Relaxed structures from a DFT study of interstitial Li in As2Te3 (C2/m)

They can include metastable forms and reference structures, such as a clean host or a free molecule. Learned potentials proposed many of the starting structures, and made any amorphous part.

A periodic cell (20 As and 30 Te atoms), relaxed in r2SCAN+rVV10:
50
Lattice="-0.8559 0 9.9521 7.3066 -10.0542 0.0239 7.3066 10.0542 0.0239" pbc="T T T"
Te 5.385 -6.033 0.379
Te 5.39 -2.014 0.375
Te 12.688 0 0.406
Te 5.39 2.016 0.375
Te 5.385 6.035 0.379
As 10.171 -4.026 1.439
As 2.869 -2.01 1.408
As 10.165 -0.001 1.438
As 2.869 2.008 1.408
As 10.171 4.025 1.44
Te 7.44 -8.042 2.708
Te 7.439 -4.021 2.717
Te 7.441 0.001 2.717
Te 7.44 4.022 2.718
Te 7.441 8.043 2.709
Te 3.618 -4.021 3.393
Te 10.919 -2.011 3.414
Te 3.618 -0.001 3.393
Te 10.92 2.01 3.415
Te 3.618 4.02 3.393
As 8.436 -6.038 4.207
As 8.435 -2.012 4.21
As 1.129 -0.001 4.179
As 8.435 2.011 4.21
As 8.437 6.036 4.209
As 5.321 -6.037 5.793
As 5.324 -2.01 5.79
As 12.629 0.001 5.822
As 5.323 2.013 5.791
As 5.32 6.038 5.791
Te 10.139 -4.021 6.607
Te 2.839 -2.009 6.585
Te 10.141 0.001 6.607
Te 2.838 2.011 6.586
Te 10.139 4.022 6.607
Te 6.317 -8.043 7.292
Te 6.319 -4.022 7.281
Te 6.317 0.001 7.283
Te 6.317 4.023 7.283
Te 6.316 8.042 7.292
As 3.587 -4.025 8.56
As 10.888 -2.009 8.592
As 3.593 0 8.562
As 10.888 2.01 8.592
As 3.585 4.026 8.561
Te 8.371 -6.036 9.622
Te 8.368 -2.016 9.624
Te 1.069 -0.002 9.594
Te 8.367 2.014 9.626
Te 8.373 6.032 9.621

A periodic cell (20 As, 1 Li and 30 Te atoms, charge +1), relaxed in r2SCAN+rVV10:
51
Lattice="-0.8559 0 9.9521 7.3066 -10.0542 0.0239 7.3066 10.0542 0.0239" pbc="T T T"
Te 5.44 -6.051 0.332
Te 5.441 -1.994 0.33
Te 12.668 0 0.405
Te 5.364 2.007 0.382
Te 5.349 6.034 0.368
As 10.075 -4.025 1.331
As 2.95 -2.024 1.364
As 10.143 0.046 1.436
As 2.839 1.964 1.407
As 10.256 4.035 1.389
Te 7.358 -4.021 2.625
Te 7.398 -8.053 2.702
Te 7.394 0.01 2.712
Te 7.511 4.043 2.686
Te 7.508 8.019 2.68
Te 3.733 -4.023 3.346
Li 5.436 6.029 3.273
Te 10.833 -1.946 3.431
Te 3.595 0.013 3.404
Te 10.9 1.998 3.429
Te 3.518 3.952 3.411
As 8.325 -6.002 4.168
As 8.332 -2.046 4.168
As 1.103 -0.008 4.179
As 8.413 2.015 4.207
As 8.575 6.033 4.19
As 5.323 -6.044 5.78
As 5.32 -2.007 5.778
As 12.619 -0.017 5.802
As 5.314 2.022 5.777
As 5.263 6.033 5.915
Te 10.075 -4.024 6.628
Te 2.835 -2.006 6.577
Te 10.122 -0.006 6.614
Te 2.819 2.019 6.592
Te 10.144 4.012 6.599
Te 6.312 -8.068 7.266
Te 6.319 -4.026 7.261
Te 6.315 0.013 7.261
Te 6.3 3.996 7.311
Te 6.299 8.064 7.316
As 3.611 -4.024 8.518
As 3.594 0.026 8.534
As 10.853 -1.964 8.581
As 10.896 1.984 8.561
As 3.547 3.972 8.557
Te 8.331 -6.057 9.595
Te 8.331 -1.988 9.596
Te 1.076 -0.029 9.578
Te 8.38 2.038 9.607
Te 8.399 6.033 9.612

A periodic cell (20 As, 1 Li and 30 Te atoms, charge -1), relaxed in r2SCAN+rVV10:
51
Lattice="-0.8559 0 9.9521 7.3066 -10.0542 0.0239 7.3066 10.0542 0.0239" pbc="T T T"
Te 5.382 -2.008 0.337
Te 5.368 2.046 0.312
Te 5.414 -6.005 0.434
Te 5.371 6.065 0.419
Te 12.71 0.009 0.549
As 10.105 -0.066 1.338
As 10.123 4.086 1.318
As 2.851 -2.118 1.369
As 2.893 1.995 1.396
As 10.138 -3.918 1.543
Te 7.381 0.088 2.6
Te 7.448 -3.896 2.656
Te 7.437 4.1 2.67
Te 7.51 8.009 2.811
Te 7.592 -8.094 2.971
Te 3.673 -4.055 3.349
Te 10.834 2.051 3.259
Te 3.741 -0.028 3.357
Te 3.787 4.076 3.37
Te 10.823 -1.907 3.492
As 8.364 2.055 4.12
As 8.289 -1.913 4.151
As 1.317 -0.112 4.316
As 8.493 5.994 4.252
As 8.842 -6.385 4.603
Li 6.347 -4.989 4.847
As 5.096 -7.109 5.492
As 5.078 2.108 5.615
As 5.262 -1.909 5.735
As 5.347 6.101 5.798
As 12.758 0.451 5.927
Te 2.548 2.066 6.535
Te 10.142 -3.878 6.647
Te 2.77 -2.057 6.592
Te 10.278 0.063 6.642
Te 10.215 3.889 6.623
Te 6.133 0.183 7.127
Te 6.34 -3.794 7.234
Te 6.188 3.98 7.172
Te 6.404 7.96 7.314
Te 6.491 -7.974 7.69
As 3.753 -4.143 8.392
As 11.057 -1.925 8.567
As 3.532 4.213 8.614
As 3.575 -0.144 8.66
As 10.973 1.995 8.713
Te 8.366 6.024 9.517
Te 8.417 -1.953 9.55
Te 8.39 2.024 9.569
Te 8.34 -5.92 9.737
Te 1.032 -0.037 9.686

A periodic cell (20 As, 1 Li and 30 Te atoms, atomic moments summing to 0.5 μB), relaxed in r2SCAN+rVV10:
51
Lattice="-0.8559 0 9.9521 7.3066 -10.0542 0.0239 7.3066 10.0542 0.0239" pbc="T T T"
Te 5.395 -1.931 0.347
Te 5.355 2.056 0.343
Te 5.482 -5.998 0.358
Te 5.374 6.02 0.407
Te 12.695 0.01 0.497
As 2.852 -2.052 1.339
As 10.216 4.082 1.325
As 10.112 -0.061 1.367
As 2.86 1.978 1.388
As 10.173 -4.036 1.542
Te 7.502 -3.954 2.676
Te 7.45 0.096 2.702
Te 7.506 4.093 2.707
Te 7.502 8.028 2.786
Te 7.525 -8.069 2.951
Te 3.687 -3.977 3.309
Te 10.888 -1.945 3.448
Te 3.715 0.004 3.356
Te 10.972 2.01 3.356
Te 3.752 4.079 3.36
As 8.375 -1.966 4.175
As 8.479 2.076 4.186
As 8.526 6.032 4.238
As 1.272 -0.076 4.284
As 8.732 -6.272 4.505
Li 6.118 -4.744 4.804
As 4.987 -6.848 5.482
As 5.098 2.118 5.647
As 5.345 -1.885 5.794
As 5.283 6.073 5.807
As 12.769 -0.09 5.968
Te 2.576 2.111 6.498
Te 2.84 -2.003 6.582
Te 10.099 -3.904 6.66
Te 10.245 0.006 6.651
Te 10.135 3.985 6.67
Te 6.208 0.221 7.174
Te 6.19 4.012 7.206
Te 6.385 -3.816 7.277
Te 6.372 -8.128 7.403
Te 6.356 7.932 7.425
As 3.811 -4.088 8.421
As 3.599 -0.083 8.612
As 3.509 4.116 8.598
As 10.914 -2.004 8.652
As 10.944 1.934 8.657
Te 8.434 6.01 9.548
Te 8.357 -1.942 9.614
Te 1.034 0.018 9.596
Te 8.395 2.031 9.594
Te 8.319 -5.963 9.692

A periodic cell (20 As, 1 Li and 30 Te atoms, charge +1), relaxed in r2SCAN+rVV10:
51
Lattice="-0.8559 0 9.9521 7.3066 -10.0542 0.0239 7.3066 10.0542 0.0239" pbc="T T T"
Te 5.348 2.02 0.329
Te 5.358 6.043 0.334
Te 5.395 -5.982 0.376
Te 5.374 -1.968 0.374
Te 12.714 0.011 0.384
As 10.157 -3.976 1.432
As 2.845 -2.034 1.384
As 10.193 0.001 1.42
As 2.847 1.995 1.428
As 10.151 4.097 1.367
Te 7.363 4.061 2.522
Te 7.404 -0.022 2.626
Te 7.39 8.077 2.625
Te 7.447 -8.012 2.729
Te 7.459 -4.002 2.761
Te 3.529 -4.002 3.341
Te 10.924 -1.967 3.362
Te 3.582 -0.011 3.368
Te 10.898 2.056 3.362
Te 3.656 4.039 3.36
As 8.384 2.048 3.976
As 1.091 0.004 4.149
As 8.316 6.038 4.098
As 8.489 -6.024 4.235
As 8.443 -1.973 4.2
As 5.176 2.032 5.738
As 5.294 6.047 5.724
As 5.415 -2.001 5.787
As 12.752 0.059 5.845
As 5.544 -6.049 5.851
Te 2.91 -2.011 6.527
Te 10.244 -0.01 6.533
Te 10.328 4.131 6.507
Te 10.115 -3.981 6.554
Te 2.716 2.013 6.585
Li 8.404 2.104 6.619
Te 6.229 4.021 7.231
Te 6.335 8.032 7.242
Te 6.421 -3.981 7.345
Te 6.269 0.058 7.269
Te 6.439 -8.05 7.424
As 3.641 -3.964 8.53
As 10.871 -2.023 8.539
As 3.492 0.009 8.552
As 3.476 4.009 8.577
As 10.983 2.054 8.664
Te 8.4 6.062 9.524
Te 8.363 -1.992 9.596
Te 0.999 0.007 9.602
Te 8.388 2.042 9.567
Te 8.302 -6.014 9.654

A periodic cell (20 As, 1 Li and 30 Te atoms, atomic moments summing to 0.6 μB), relaxed in r2SCAN+rVV10:
51
Lattice="-0.8559 0 9.9521 7.3066 -10.0542 0.0239 7.3066 10.0542 0.0239" pbc="T T T"
Te 5.401 -2.009 0.349
Te 5.364 -6.035 0.393
Te 12.697 -0.05 0.408
Te 5.346 1.975 0.362
Te 5.359 5.957 0.406
As 10.136 -0.093 1.328
As 10.133 -4.04 1.353
As 2.97 -2.031 1.431
As 2.818 2.014 1.369
As 10.126 4.066 1.352
Te 7.327 -4.038 2.637
Te 7.374 -0.031 2.649
Te 7.395 -8.059 2.675
Te 7.435 3.98 2.726
Te 7.45 8.006 2.686
Te 10.938 1.98 3.344
Te 3.607 -4.073 3.391
Te 10.743 -2.072 3.369
Te 3.61 0.002 3.37
Te 3.525 4.019 3.384
As 8.346 -6.029 4.162
As 8.263 -2.042 4.166
As 1.132 0.001 4.153
As 8.446 1.947 4.156
As 8.433 5.99 4.211
Li 13.031 -1.577 4.82
As 12.379 0.796 5.491
As 5.261 -2.001 5.77
As 5.339 1.959 5.792
As 5.447 -6.001 5.908
As 5.464 5.869 5.902
Te 10.232 -4.056 6.587
Te 2.766 -2.055 6.584
Te 10.201 0.008 6.63
Te 2.837 1.985 6.565
Te 10.212 4.005 6.613
Te 6.325 -3.911 7.33
Te 6.281 -0.045 7.284
Te 6.408 7.865 7.333
Te 6.397 -7.968 7.412
Te 6.355 3.848 7.38
As 3.582 -4.038 8.532
As 11.083 -2.029 8.491
As 3.532 0.01 8.545
As 3.578 4.003 8.543
As 10.907 2.007 8.611
Te 8.335 -6.072 9.536
Te 8.418 -2.036 9.515
Te 1.034 -0.04 9.593
Te 8.363 1.982 9.57
Te 8.365 6.01 9.616

A periodic cell (20 As, 1 Li and 30 Te atoms, charge -1), relaxed in r2SCAN+rVV10:
51
Lattice="-0.8559 0 9.9521 7.3066 -10.0542 0.0239 7.3066 10.0542 0.0239" pbc="T T T"
Te 5.356 -1.965 0.324
Te 5.395 -6.052 0.363
Te 5.297 2.007 0.436
Te 12.669 0.012 0.524
Te 5.327 6.026 0.459
As 10.069 -3.986 1.385
As 2.858 -1.995 1.405
As 10.174 4.001 1.405
As 9.985 -0.021 1.52
As 2.673 2.079 1.509
Te 7.186 -3.992 2.34
Te 7.402 4.138 2.605
Te 7.329 -8.163 2.739
Te 7.328 0.151 2.664
Te 7.416 8.008 2.676
Te 3.615 -4.036 3.353
Te 10.709 -2.124 3.431
Te 3.576 0.029 3.364
Te 10.828 1.985 3.406
Te 3.439 4.075 3.396
As 8.241 -5.612 4.13
As 8.291 2.128 4.093
As 1.056 -0.049 4.153
As 8.415 6.046 4.17
As 8.518 -3.083 4.52
Li 8.041 -0.635 5.144
As 5.358 -6.04 5.778
As 5.247 -2.018 5.77
As 12.807 -0.037 5.843
As 5.36 2.057 5.801
As 5.411 6.045 5.917
Te 2.861 2.067 6.524
Te 2.785 -2.024 6.574
Te 10.308 -0.034 6.61
Te 10.196 3.977 6.584
Te 10.242 -3.998 6.732
Te 6.425 -8.039 7.278
Te 6.299 -4.005 7.278
Te 6.305 0.005 7.268
Te 6.374 3.995 7.376
Te 6.427 8.061 7.401
As 3.567 -4.012 8.545
As 3.444 0.094 8.549
As 10.919 1.985 8.622
As 10.955 -1.96 8.687
As 3.572 3.964 8.67
Te 8.321 -6.052 9.542
Te 8.375 -1.988 9.532
Te 1.013 0.003 9.613
Te 8.394 2.009 9.572
Te 8.359 6.024 9.617

A periodic cell (20 As, 1 Li and 30 Te atoms, charge -1), relaxed in r2SCAN+rVV10:
51
Lattice="-0.8559 0 9.9521 7.3066 -10.0542 0.0239 7.3066 10.0542 0.0239" pbc="T T T"
Te 5.37 -2.031 0.347
Te 5.39 -6.026 0.428
Te 5.352 1.986 0.359
Te 5.326 6.005 0.401
Te 12.659 -0.045 0.456
As 10.084 -0.073 1.313
As 10.137 4.052 1.298
As 10.106 -4.018 1.38
As 2.94 -2.124 1.416
As 2.835 1.979 1.402
Te 7.324 -0.041 2.619
Te 7.364 4.015 2.632
Te 7.42 -8.063 2.699
Te 7.316 -4.048 2.714
Te 7.399 8.013 2.734
Te 10.819 1.969 3.248
Te 3.553 -4.098 3.418
Te 10.746 -2.006 3.382
Te 3.603 -0.012 3.372
Te 3.54 4.045 3.383
As 8.358 1.975 4.091
As 8.383 -6.047 4.21
As 8.259 -2.006 4.176
As 1.143 -0.003 4.189
As 8.368 5.961 4.193
Li 12.944 -1.384 4.902
As 12.523 1.083 5.447
As 5.336 -1.994 5.796
As 5.294 1.972 5.798
As 5.49 -6.429 5.868
As 5.432 5.891 5.887
Te 10.204 -4.019 6.596
Te 2.819 -2.062 6.581
Te 10.359 0.078 6.554
Te 2.789 2.005 6.587
Te 10.281 3.954 6.581
Te 6.377 -3.915 7.26
Te 6.293 0.004 7.287
Te 6.394 7.864 7.328
Te 6.315 3.871 7.366
Te 6.528 -8.076 7.635
As 3.71 -4.1 8.457
As 11.048 -2.026 8.495
As 3.545 -0.041 8.545
As 10.963 1.954 8.601
As 3.544 4.012 8.568
Te 8.36 -2.044 9.482
Te 8.398 1.983 9.514
Te 8.399 6.007 9.544
Te 8.321 -6.032 9.615
Te 1.05 -0.061 9.628

A periodic cell (40 As, 1 Li and 60 Te atoms, atomic moments summing to 0.6 μB), relaxed in r2SCAN+rVV10:
101
Lattice="-14.6132 0 -0.0479 -6.4507 10.0542 -9.9761 -6.4507 -10.0542 -9.9761" pbc="T T T"
Te -14.807 -0.006 -19.635
As -17.359 0.028 -18.586
Te -12.562 -2.015 -17.166
Te -19.958 0.021 -17.109
Te -12.636 2.016 -17.052
Te -16.511 -2.015 -16.704
Te -16.43 2.093 -16.656
Te -23.693 0.019 -16.638
As -11.519 -4.02 -15.58
As -18.887 -1.985 -15.585
As -11.507 0.019 -15.573
As -18.884 2.041 -15.634
As -11.567 4.047 -15.551
Li -14.298 -1.645 -15.172
As -15.247 0.552 -14.494
As -22.387 -2.016 -14.375
As -22.382 2.003 -14.384
As -15.045 4.168 -14.308
As -14.97 -4.132 -14.174
Te -10.215 -6.019 -13.328
Te -17.479 -4.014 -13.318
Te -10.214 -2.013 -13.304
Te -17.512 0.056 -13.317
Te -10.22 2.002 -13.332
Te -17.501 4.066 -13.314
Te -10.225 6.032 -13.329
Te -21.31 -4.031 -12.879
Te -21.311 0 -12.865
Te -21.324 4.017 -12.864
Te -13.982 -6.177 -12.774
Te -13.992 2.135 -12.818
Te -13.998 6.121 -12.81
Te -13.896 -2.236 -12.614
As -9.312 -8.05 -11.397
As -16.629 -6.04 -11.369
As -9.295 -4.028 -11.384
As -16.509 -2 -11.441
As -9.304 -0.011 -11.376
As -16.614 2.035 -11.371
As -9.319 4.002 -11.388
As -16.626 6.025 -11.392
As -9.303 8.033 -11.389
Te -11.864 -8.019 -10.341
Te -19.163 -6.029 -10.329
Te -11.848 -4.019 -10.317
Te -19.143 -1.997 -10.345
Te -11.85 0.011 -10.314
Te -19.143 2.024 -10.309
Te -11.869 3.998 -10.328
Te -19.134 6.037 -10.306
Te -11.853 8.066 -10.318
Te -15.669 -8.044 -9.66
Te -15.618 0.014 -9.666
Te -8.345 2.019 -9.652
Te -15.639 4.05 -9.654
Te -8.363 6.028 -9.656
Te -15.609 8.07 -9.686
Te -8.347 -6.055 -9.648
Te -15.66 -4.032 -9.626
Te -8.34 -2.009 -9.645
As -18.196 -8.01 -8.587
As -10.897 -5.998 -8.614
As -18.199 -3.978 -8.604
As -10.879 -2.009 -8.585
As -18.177 -0.024 -8.627
As -10.886 2.029 -8.58
As -18.171 4.026 -8.571
As -10.913 6.018 -8.601
As -18.077 8.07 -8.614
Te -13.506 -5.994 -7.152
Te -6.208 -4.01 -7.084
Te -13.497 -1.984 -7.139
Te -6.169 0.012 -7.101
Te -13.483 2.037 -7.119
Te -6.151 4.019 -7.093
Te -13.504 6.057 -7.114
Te -9.976 -4.019 -6.651
Te -17.272 -2.019 -6.675
Te -9.97 0.008 -6.652
Te -9.979 4.041 -6.659
Te -17.24 6.039 -6.65
Te -17.297 -6.025 -6.65
Te -17.246 2.01 -6.642
As -12.422 -3.983 -5.644
As -5.098 -1.999 -5.599
As -12.405 0.018 -5.619
As -5.075 2.005 -5.582
As -12.4 4.048 -5.615
As -15.942 -4.038 -4.406
As -8.653 -1.985 -4.391
As -15.933 -0.012 -4.404
As -8.64 1.972 -4.376
As -15.947 4.004 -4.434
Te -11.092 -1.996 -3.366
Te -3.765 -0.004 -3.365
Te -11.09 2.019 -3.359
Te -14.866 -2.027 -2.884
Te -7.556 -0.009 -2.886
Te -14.869 2.004 -2.9
As -10.177 0.009 -1.443
Te -12.687 -0.004 -0.345

A periodic cell (40 As, 1 Li and 60 Te atoms, charge +1), relaxed in r2SCAN+rVV10:
101
Lattice="-14.6132 0 -0.0479 -6.4507 10.0542 -9.9761 -6.4507 -10.0542 -9.9761" pbc="T T T"
Te -14.813 0.002 -19.623
As -17.351 0.013 -18.532
Te -12.652 -2.004 -17.071
Te -19.946 0.001 -17.07
Te -12.665 2.013 -17.079
Te -16.421 -2.012 -16.6
Te -23.743 0 -16.639
Te -16.408 2 -16.582
As -11.568 -4.017 -15.557
As -18.861 -2.016 -15.565
As -11.572 0.007 -15.559
As -18.848 1.997 -15.55
As -11.603 4.041 -15.575
As -15.099 -4.025 -14.39
As -22.412 -2.01 -14.414
As -15.091 0.012 -14.379
As -22.425 2.014 -14.396
As -15.079 4.023 -14.37
Te -17.54 -4.023 -13.365
Te -17.542 0.003 -13.354
Te -17.532 4.025 -13.362
Te -10.239 -6.031 -13.334
Te -10.238 -2.013 -13.334
Te -10.25 2.008 -13.317
Te -10.254 6.032 -13.319
Te -14.026 -6.042 -12.864
Te -21.322 -4.026 -12.913
Te -14.025 -2.008 -12.864
Te -21.331 -0.004 -12.895
Te -14.013 2.008 -12.846
Te -21.309 3.989 -12.824
Te -14.001 6.03 -12.848
As -9.322 -8.062 -11.404
As -16.623 -6.078 -11.448
As -9.292 -4.025 -11.409
As -16.624 -1.971 -11.448
As -9.32 0.012 -11.401
As -16.621 2.027 -11.398
As -16.628 6.029 -11.403
As -9.348 4.012 -11.347
As -9.349 8.046 -11.345
Te -19.174 -6.046 -10.369
Te -19.173 -2.004 -10.369
Te -19.178 2.027 -10.353
Te -11.848 -8.032 -10.294
Te -11.826 -4.023 -10.301
Te -11.849 -0.017 -10.296
Te -11.872 4.013 -10.282
Te -19.17 6.032 -10.342
Te -11.873 8.046 -10.281
Te -15.67 -8.051 -9.674
Te -8.313 -6.04 -9.68
Te -15.651 -4.022 -9.733
Te -8.315 -2.002 -9.68
Te -15.67 0.01 -9.673
Te -15.669 4.028 -9.664
Te -15.669 8.041 -9.665
Te -8.363 2.012 -9.645
Te -8.362 6.033 -9.635
As -18.246 -4.02 -8.71
As -18.219 -8.071 -8.624
As -10.818 -6.023 -8.597
As -10.82 -2.016 -8.597
As -18.22 0.035 -8.624
As -10.901 2.002 -8.556
As -18.217 4.033 -8.596
As -18.216 8.04 -8.596
As -10.897 6.035 -8.543
Te -13.43 -6.033 -7.121
Te -6.209 -4.021 -7.139
Te -13.432 -2.008 -7.119
Te -6.216 0.005 -7.102
Te -13.496 2.013 -7.096
Te -6.202 4.026 -7.095
Te -13.496 6.035 -7.106
Li -15.503 -4.021 -6.844
Te -17.327 -6.115 -6.652
Te -17.329 -1.927 -6.655
Te -17.296 2.013 -6.662
Te -17.29 6.033 -6.663
Te -9.884 -4.023 -6.636
Te -9.961 0.009 -6.606
Te -9.971 4.022 -6.624
As -12.304 -4.019 -5.586
As -5.155 -2.024 -5.601
As -12.4 0.02 -5.573
As -5.124 2.013 -5.582
As -12.411 4.031 -5.59
As -8.628 -2.02 -4.395
As -15.98 -0.011 -4.424
As -8.642 1.99 -4.405
As -15.961 4.013 -4.438
As -15.921 -4.024 -4.237
Te -11.081 -2.017 -3.387
Te -11.094 2.005 -3.379
Te -3.804 0.001 -3.342
Te -7.564 -0.003 -2.871
Te -14.881 2.006 -2.922
Te -14.86 -1.98 -2.85
As -10.172 -0.019 -1.422
Te -12.728 -0.017 -0.376

A periodic cell (40 As, 1 Li and 60 Te atoms, charge -1), relaxed in r2SCAN+rVV10:
101
Lattice="-14.6132 0 -0.0479 -6.4507 10.0542 -9.9761 -6.4507 -10.0542 -9.9761" pbc="T T T"
Te -14.833 0.016 -19.605
As -17.417 -0.045 -18.625
Te -20.012 -0.032 -17.158
Te -12.67 -2.052 -17.057
Te -12.638 1.96 -16.934
Te -16.563 2.014 -16.815
Te -16.432 -1.926 -16.592
Te -23.749 -0.041 -16.615
As -18.943 1.998 -15.69
As -11.588 -4.036 -15.553
As -18.875 -1.973 -15.582
As -11.559 -0.108 -15.492
As -11.406 3.799 -15.343
As -22.417 -2.012 -14.362
As -22.444 2.011 -14.44
As -15.176 2.983 -14.389
As -15.008 -4.001 -14.293
As -14.932 0.46 -14.141
Te -10.325 2.006 -13.39
Te -10.236 -6.017 -13.292
Te -17.497 -3.96 -13.321
Te -10.258 -2.022 -13.308
Te -17.395 0.066 -13.257
Te -17.419 3.846 -13.308
Te -10.247 6.047 -13.289
Te -21.352 0.024 -12.893
Te -21.34 3.996 -12.898
Te -14.022 -6.054 -12.823
Te -21.32 -4.006 -12.841
Te -13.929 -2.139 -12.782
Te -13.931 6.216 -12.742
Te -13.785 1.986 -12.294
As -16.483 5.961 -11.497
As -9.352 -8.059 -11.386
As -16.65 -5.994 -11.374
As -16.469 -1.979 -11.439
As -9.323 8.054 -11.372
As -9.364 -4.053 -11.348
As -9.325 -0.077 -11.272
As -9.341 4.07 -11.336
As -16.584 1.983 -11.214
Te -11.91 -8.042 -10.362
Te -19.141 5.986 -10.363
Te -19.181 -6.019 -10.302
Te -11.893 -3.972 -10.314
Te -19.101 -1.983 -10.344
Te -19.135 1.995 -10.283
Te -11.877 8.018 -10.313
Te -11.864 -0.042 -10.207
Te -11.854 4.069 -10.228
Te -15.676 8.04 -9.664
Te -15.707 -8.045 -9.648
Te -8.391 -6.042 -9.616
Te -15.637 -4.044 -9.639
Te -8.353 -1.997 -9.606
Te -8.372 2.016 -9.624
Te -15.635 4.063 -9.57
Te -8.348 6.028 -9.627
Te -15.622 -0.05 -9.522
As -18.223 -8.071 -8.554
As -10.961 -6.032 -8.614
As -18.177 -3.992 -8.612
As -18.181 -0.04 -8.554
As -18.195 4.061 -8.588
As -18.214 7.987 -8.626
As -10.906 -2.04 -8.494
As -10.899 2.026 -8.518
As -10.858 6.098 -8.481
Te -6.204 -3.924 -7.226
Te -13.555 -5.995 -7.135
Te -6.21 0.045 -7.095
Te -6.215 4.01 -7.081
Te -13.482 6.077 -7.073
Te -13.471 -2.058 -7.027
Te -13.497 2.025 -7.038
Te -17.249 -6.056 -6.623
Te -9.986 -4.087 -6.63
Te -17.32 -2.022 -6.616
Te -9.974 -0.006 -6.589
Te -17.273 2.019 -6.572
Te -9.973 4.05 -6.601
Te -17.297 6.037 -6.642
As -5.2 -2.019 -5.642
As -5.13 2.019 -5.568
As -12.384 -4.068 -5.539
As -12.383 0.009 -5.526
As -12.389 4.042 -5.541
Li -7.598 -4.965 -5.193
As -15.965 -4.031 -4.389
As -15.97 0.014 -4.418
As -8.66 2.04 -4.355
As -15.953 4.031 -4.389
As -8.548 -1.942 -4.284
Te -11.054 -2.053 -3.36
Te -11.13 2.03 -3.368
Te -3.785 -0.009 -3.321
Te -14.88 -2.014 -2.883
Te -14.889 2.013 -2.878
Te -7.579 0.094 -2.817
As -10.201 -0.013 -1.387
Te -12.741 -0.012 -0.336

A periodic cell (20 As, 1 Li and 30 Te atoms, charge +1), relaxed in r2SCAN+rVV10:
51
Lattice="-0.8559 0 9.9521 7.3066 -10.0542 0.0239 7.3066 10.0542 0.0239" pbc="T T T"
Li 7.328 -4.027 0.06
Te 5.346 -6.071 0.395
Te 5.35 -1.97 0.396
Te 12.699 0.003 0.396
Te 5.398 2.013 0.368
Te 5.399 6.034 0.371
As 2.822 -2.018 1.44
As 10.183 0.028 1.445
As 2.883 1.979 1.42
As 10.243 -4.026 1.47
As 10.128 4.029 1.47
Te 7.445 -8.042 2.7
Te 7.447 -0.004 2.701
Te 7.429 4.018 2.721
Te 7.423 8.052 2.719
Te 7.38 -4.028 2.906
Te 3.585 -4.02 3.413
Te 10.935 -2.005 3.409
Te 3.608 -0.008 3.398
Te 10.907 2.018 3.427
Te 3.634 4.016 3.383
As 8.467 -6.09 4.239
As 8.463 -1.961 4.239
As 1.114 0.009 4.178
As 8.415 1.999 4.208
As 8.408 6.035 4.217
As 5.293 -6.083 5.767
As 5.296 -1.963 5.765
As 12.648 0.01 5.821
As 5.346 2.002 5.791
As 5.35 6.037 5.782
Te 10.172 -4.018 6.586
Te 2.823 -2.003 6.59
Te 10.152 -0.007 6.598
Te 2.853 2.02 6.569
Te 10.125 4.017 6.616
Te 6.366 -4.026 7.119
Te 6.309 -8.042 7.302
Te 6.311 -0.004 7.299
Te 6.329 4.018 7.28
Te 6.332 8.05 7.285
As 3.518 -4.026 8.532
As 3.629 4.029 8.526
As 10.935 -2.016 8.56
As 3.577 0.025 8.555
As 10.876 1.981 8.579
Te 8.411 -6.08 9.597
Te 8.407 -1.965 9.599
Te 1.06 0 9.603
Te 8.361 2.013 9.632
Te 8.357 6.032 9.628

A periodic cell (40 As, 1 Li and 60 Te atoms, charge +1), relaxed in r2SCAN+rVV10:
101
Lattice="-14.6132 0 -0.0479 -6.4507 10.0542 -9.9761 -6.4507 -10.0542 -9.9761" pbc="T T T"
Te -14.807 -0.011 -19.636
As -17.347 -0.01 -18.556
Te -12.643 -2.01 -17.091
Te -19.951 -0.013 -17.1
Te -12.634 2.006 -17.084
Te -16.415 -2.011 -16.611
Te -23.722 -0.004 -16.629
Te -16.435 2.012 -16.61
As -11.566 -4.017 -15.581
As -18.86 -2.012 -15.587
As -11.566 0 -15.579
As -18.874 2 -15.582
As -11.532 3.999 -15.557
As -15.093 -4.029 -14.406
As -22.431 -1.988 -14.415
As -15.091 0.01 -14.392
As -22.396 2.012 -14.394
As -15.104 4.023 -14.385
Te -17.524 -4.024 -13.361
Te -17.529 -0.002 -13.364
Te -17.55 4.022 -13.363
Te -10.248 -6.039 -13.324
Te -10.25 -2.007 -13.326
Te -10.241 2.016 -13.344
Te -10.237 6.033 -13.342
Te -21.291 -4.024 -12.964
Te -14.007 -6.043 -12.88
Te -14.012 -2.009 -12.88
Te -21.33 0.006 -12.888
Te -14.014 2.022 -12.874
Te -21.32 4.022 -12.88
Te -14.021 6.03 -12.869
As -16.585 -2.007 -11.45
As -9.337 -8.084 -11.402
As -16.586 -6.046 -11.45
As -9.409 -4.03 -11.423
As -9.337 0.03 -11.403
As -16.618 2.021 -11.417
As -9.324 4.032 -11.386
As -16.624 6.032 -11.426
As -9.323 8.028 -11.385
Te -19.125 -6.089 -10.362
Te -19.126 -1.958 -10.358
Te -11.868 -8.061 -10.309
Te -11.884 -4.024 -10.308
Te -11.868 0.012 -10.311
Te -19.158 2.024 -10.337
Te -11.861 4.031 -10.313
Te -19.162 6.032 -10.337
Te -11.859 8.032 -10.312
Li -6.446 -4.022 -9.967
Te -15.645 -8.056 -9.687
Te -15.629 -4.019 -9.69
Te -15.646 0.018 -9.689
Te -8.36 2.023 -9.661
Te -15.656 4.034 -9.686
Te -8.353 6.035 -9.658
Te -15.653 8.035 -9.683
Te -8.389 -6.083 -9.639
Te -8.388 -1.955 -9.635
As -18.177 -8.073 -8.594
As -18.103 -4.012 -8.573
As -18.176 0.042 -8.596
As -10.899 2.025 -8.583
As -18.192 4.038 -8.611
As -10.891 6.035 -8.571
As -18.19 8.034 -8.609
As -10.93 -6.036 -8.548
As -10.928 -1.998 -8.548
Te -13.502 -6.035 -7.117
Te -13.507 -2 -7.118
Te -6.188 0.014 -7.11
Te -13.504 2.029 -7.124
Te -6.194 4.03 -7.116
Te -13.494 6.036 -7.125
Te -6.225 -4.019 -7.028
Te -17.262 -6.035 -6.67
Te -17.265 -2.005 -6.674
Te -17.276 2.017 -6.653
Te -17.275 6.033 -6.655
Te -9.991 -4.019 -6.636
Te -9.989 0 -6.635
Te -9.966 4.022 -6.634
As -12.422 -4.015 -5.591
As -5.086 -1.979 -5.585
As -12.428 0.018 -5.607
As -5.122 2.019 -5.606
As -12.412 4.029 -5.613
As -15.946 -4.025 -4.415
As -8.651 -2.019 -4.408
As -15.941 -0.008 -4.415
As -8.635 1.993 -4.414
As -15.976 3.991 -4.435
Te -11.098 -2.011 -3.387
Te -3.787 -0.006 -3.369
Te -11.074 2.011 -3.387
Te -14.869 -2.017 -2.902
Te -7.559 -0.018 -2.897
Te -14.875 1.997 -2.912
As -10.165 -0.014 -1.438
Te -12.703 -0.012 -0.358
